Relaxed structures: Bi2O2BrCl

Sheets with different numbers of (001) layers were taken from layered Bi2O2BrCl, stacked as in the bulk. Indices refer to the conventional cell of the ordered crystal (Imma). On the tetragonal axes of the simpler crystal in which Cl and Br aren't told apart, (001) is of the type {001}. Each sheet stands free in vacuum, and its atoms and in-plane lattice relaxed.

Bi2O2BrCl (Imma), relaxed in r2SCAN+D3(BJ) (VASP):
{"group": "Imma", "cell": {"a": 5.518, "b": 5.526, "c": 15.635}, "sites": [["Bi", "4e", 0, 0.25, 0.33], ["Bi", "4e", 0, 0.25, 0.8305], ["Br", "4e", 0, 0.25, 0.5723], ["Cl", "4e", 0, 0.25, 0.0831], ["O", "8g", 0.25, 0.0007, 0.75]]}

A sheet of Bi2O2BrCl (Imma), 1 layer, relaxed in r2SCAN+D3(BJ) (VASP):
12
Lattice="5.4825 0.0001 0 -0.0001 5.482 0 0 0 18.5664" pbc="T T F"
Br 1.371 1.371 6.394
Cl 4.112 4.112 6.646
Bi 4.112 1.371 8.012
Bi 1.371 4.111 8.023
O 0 0.006 9.283
O 2.741 0.006 9.283
O 0 2.735 9.283
O 2.741 2.735 9.283
Bi 4.112 4.112 10.544
Bi 1.371 1.371 10.555
Cl 1.371 4.111 11.92
Br 4.112 1.371 12.172

A sheet of Bi2O2BrCl (Imma), 1 layer, relaxed in PBE+D3(BJ) (VASP):
12
Lattice="5.499 0.0001 0 -0.0001 5.4984 0 0 0 18.5664" pbc="T T F"
Br 1.375 1.375 6.374
Cl 4.124 4.124 6.618
Bi 4.124 1.375 7.997
Bi 1.375 4.124 8.008
O 0 0.005 9.283
O 2.749 0.005 9.283
O 0 2.744 9.283
O 2.749 2.744 9.283
Bi 1.375 1.375 10.569
Bi 4.124 4.124 10.559
Cl 1.375 4.124 11.948
Br 4.124 1.375 12.192

A sheet of Bi2O2BrCl (Imma), 2 layers, relaxed in r2SCAN+D3(BJ) (VASP):
24
Lattice="5.4975 0.0001 0 -0.0001 5.5007 0 0 0 26.3247" pbc="T T F"
Br 1.374 1.375 6.328
Cl 4.123 4.126 6.579
Bi 4.123 1.375 7.94
Bi 1.374 4.126 7.948
O 0.002 0.005 9.205
O 2.747 0.005 9.205
O 0.002 2.746 9.205
O 2.747 2.746 9.205
Bi 1.374 1.375 10.471
Bi 4.123 4.126 10.462
Cl 1.374 4.126 11.833
Br 4.123 1.375 12.009
Br 4.123 4.126 14.316
Cl 1.374 1.375 14.492
Bi 4.123 1.375 15.863
Bi 1.374 4.126 15.854
O 0.002 2.755 17.12
O 2.747 2.755 17.12
O 0.002 5.496 17.12
O 2.747 5.496 17.12
Bi 1.374 1.375 18.377
Bi 4.123 4.126 18.385
Cl 4.123 1.375 19.746
Br 1.374 4.126 19.997

A sheet of Bi2O2BrCl (Imma), 2 layers, relaxed in PBE+D3(BJ) (VASP):
24
Lattice="5.5164 0.0001 0 -0.0001 5.5196 0 0 0 26.3247" pbc="T T F"
Br 1.379 1.38 6.333
Cl 4.137 4.14 6.575
Bi 4.137 1.38 7.948
Bi 1.379 4.14 7.956
O 0.002 0.005 9.228
O 2.756 0.005 9.228
O 0.002 2.755 9.228
O 2.756 2.755 9.228
Bi 1.379 1.38 10.509
Bi 4.137 4.14 10.499
Cl 1.379 4.14 11.873
Br 4.137 1.38 12.041
Br 4.137 4.14 14.284
Cl 1.379 1.38 14.452
Bi 4.137 1.38 15.826
Bi 1.379 4.14 15.816
O 0.002 2.764 17.097
O 2.756 2.764 17.097
O 0.002 5.515 17.097
O 2.756 5.515 17.097
Bi 1.379 1.38 18.368
Bi 4.137 4.14 18.376
Cl 4.137 1.38 19.75
Br 1.379 4.14 19.992
